Relaxed structures: LiInO2

One point defect at a time was put into strained LiInO2: Li-on-In antisite; Li interstitial. The perfect cell has 32 atoms. Its lattice was held, and the atoms relaxed.

LiInO2 (P4/nmm), under +1.5% of biaxial strain in the (001) plane (on the ordered crystal's own axes), relaxed in PBE+D3(BJ) (VASP):
{"group": "P4/nmm", "origin": 2, "cell": {"a": 3.374, "c": 8.285}, "sites": [["In", "2c", 0.25, 0.25, 0.8482], ["Li", "2b", 0.25, 0.75, 0.5], ["O", "2c", 0.25, 0.25, 0.1061], ["O", "2c", 0.25, 0.25, 0.61]]}

A neutral Li-on-In antisite in LiInO2 (P4/nmm), under +1.5% of biaxial strain in the (001) plane (on the ordered crystal's own axes), 32-atom cell, spin-polarized, relaxed in PBE+D3(BJ) (VASP):
{"group": "I4mm", "cell": {"a": 6.747, "c": 16.569}, "sites": [["In", "2a", 0, 0, 0.9273], ["In", "4b", 0, 0.5, 0.4246], ["In", "8c", 0.2465, 0.2465, 0.5734], ["Li", "2a", 0, 0, 0.4258], ["Li", "8d", 0, 0.2491, 0.7505], ["Li", "8d", 0, 0.2517, 0.2484], ["O", "2a", 0, 0, 0.0609], ["O", "2a", 0, 0, 0.3091], ["O", "2a", 0, 0, 0.5548], ["O", "2a", 0, 0, 0.8043], ["O", "4b", 0, 0.5, 0.0547], ["O", "4b", 0, 0.5, 0.3038], ["O", "8c", 0.2381, 0.2381, 0.9457], ["O", "8c", 0.25, 0.25, 0.6948]]}

A neutral Li interstitial in LiInO2 (P4/nmm), under +1.5% of biaxial strain in the (001) plane (on the ordered crystal's own axes), 32-atom cell, relaxed in PBE+D3(BJ) (VASP):
{"group": "I4mm", "cell": {"a": 6.747, "c": 16.569}, "sites": [["In", "2a", 0, 0, 0.4231], ["In", "2a", 0, 0, 0.9199], ["In", "4b", 0, 0.5, 0.4252], ["In", "8c", 0.2469, 0.2469, 0.5744], ["Li", "2a", 0, 0, 0.1743], ["Li", "8d", 0, 0.2531, 0.7468], ["Li", "8d", 0, 0.2588, 0.2591], ["O", "2a", 0, 0, 0.0546], ["O", "2a", 0, 0, 0.3021], ["O", "2a", 0, 0, 0.556], ["O", "2a", 0, 0, 0.7986], ["O", "4b", 0, 0.5, 0.0546], ["O", "4b", 0, 0.5, 0.3058], ["O", "8c", 0.2352, 0.2352, 0.1948], ["O", "8c", 0.2493, 0.2493, 0.4446]]}
